Relaxed structures: GeO2

In GeO2, one Ge atom in 8 was replaced by B, Al or Bi. All runs used one cell of 24 atoms, in which the atoms and the lattice relaxed.

B substituting for Ge in GeO2 (P41212), 1 in 8, spin-polarized, relaxed in PBE (GPAW):
{"group": "C2", "cell": {"a": 15.85, "b": 7.112, "c": 7.094, "beta": 116.31}, "sites": [["B", "2b", 0, 0.4319, 0.5], ["Ge", "2a", 0, 0.9366, 0], ["Ge", "4c", 0.1176, 0.2676, 0.3222], ["Ge", "4c", 0.1216, 0.7299, 0.7854], ["Ge", "4c", 0.249, 0.5651, 0.246], ["O", "4c", 0.0098, 0.3037, 0.3454], ["O", "4c", 0.023, 0.7861, 0.8287], ["O", "4c", 0.0871, 0.539, 0.604], ["O", "4c", 0.1021, 0.0704, 0.1546], ["O", "4c", 0.1379, 0.4627, 0.19], ["O", "4c", 0.1488, 0.9208, 0.6583], ["O", "4c", 0.224, 0.2402, 0.5561], ["O", "4c", 0.2306, 0.6803, 0.0075]]}

Al substituting for Ge in GeO2 (P41212), 1 in 8, spin-polarized, relaxed in PBE (GPAW):
{"group": "C2", "cell": {"a": 16.271, "b": 7.279, "c": 7.297, "beta": 116.64}, "sites": [["Al", "2a", 0, 0.5693, 0], ["Ge", "2b", 0, 0.0665, 0.5], ["Ge", "4c", 0.1248, 0.2489, 0.9406], ["Ge", "4c", 0.1259, 0.7531, 0.4461], ["Ge", "4c", 0.2495, 0.4319, 0.748], ["O", "4c", 0.0207, 0.2101, 0.7137], ["O", "4c", 0.026, 0.7136, 0.2144], ["O", "4c", 0.1008, 0.4412, 0.0556], ["O", "4c", 0.1043, 0.9426, 0.5732], ["O", "4c", 0.147, 0.5616, 0.6145], ["O", "4c", 0.1471, 0.057, 0.1095], ["O", "4c", 0.2273, 0.2808, 0.913], ["O", "4c", 0.2301, 0.7914, 0.4276]]}

Bi substituting for Ge in GeO2 (P41212), 1 in 8, spin-polarized, relaxed in PBE (GPAW):
{"group": "C2", "cell": {"a": 16.815, "b": 7.24, "c": 7.346, "beta": 114.27}, "sites": [["Bi", "2a", 0, 0.9696, 0], ["Ge", "2b", 0, 0.4288, 0.5], ["Ge", "4c", 0.1297, 0.7341, 0.8003], ["Ge", "4c", 0.1349, 0.2641, 0.3426], ["Ge", "4c", 0.2499, 0.5696, 0.2395], ["O", "4c", 0.0267, 0.2833, 0.3352], ["O", "4c", 0.0341, 0.7695, 0.8404], ["O", "4c", 0.1003, 0.5495, 0.623], ["O", "4c", 0.1292, 0.0604, 0.2014], ["O", "4c", 0.1513, 0.4602, 0.2147], ["O", "4c", 0.1545, 0.9301, 0.6847], ["O", "4c", 0.2245, 0.2501, 0.5799], ["O", "4c", 0.2292, 0.6799, 0.0075]]}
